Relaxed structures: CuHg3S4

The amount of Ga in CuHg3S4 was varied, by putting it in place of one Hg atom (site 2 of 2) in cells of 32 and 16 atoms. In each cell the atoms and the lattice relaxed.

Ga substituting for Hg (site 2 of 2) in CuHg3S4 (Pmm2), 8.33% Ga, relaxed in PBEsol (VASP):
{"group": "Fmm2", "cell": {"a": 15.829, "b": 16.049, "c": 11.385}, "sites": [["Cu", "8b", 0.25, 0.25, 0.1194], ["Cu", "8c", 0, 0.2463, 0.6203], ["Ga", "4a", 0, 0, 0.6228], ["Hg", "4a", 0, 0, 0.1362], ["Hg", "8d", 0.2499, 0, 0.6377], ["Hg", "16e", 0.1237, 0.1322, 0.8761], ["Hg", "16e", 0.1244, 0.1343, 0.3765], ["S", "8c", 0, 0.1243, 0.7278], ["S", "8c", 0, 0.1397, 0.2373], ["S", "8d", 0.1167, 0, 0.5024], ["S", "8d", 0.1263, 0, 0.9955], ["S", "16e", 0.1246, 0.249, 0.0227], ["S", "16e", 0.2499, 0.1378, 0.7398]]}

Ga substituting for Hg (site 2 of 2) in CuHg3S4 (Pmm2), 16.7% Ga, relaxed in PBEsol (VASP):
16
Lattice="-3.9463 0 -5.6801 3.9463 0 -5.6801 0 -7.9772 0" pbc="T T T"
Hg 0.001 -6.108 -11.349
Hg 0.001 -1.869 -11.349
S 0.114 -3.989 -9.874
S -0.011 0 -9.701
Ga 1.973 -3.989 -8.515
Hg -1.973 -3.989 -8.31
S 1.973 -5.994 -7.321
S 1.973 -1.984 -7.321
S -1.973 -6.204 -7.235
S -1.973 -1.773 -7.235
Hg -0.001 -6.108 -5.669
Hg -0.001 -1.869 -5.669
S -0.114 -3.989 -4.194
S 0.011 0 -4.021
Cu -1.973 0 -2.914
Cu 1.973 0 -2.923
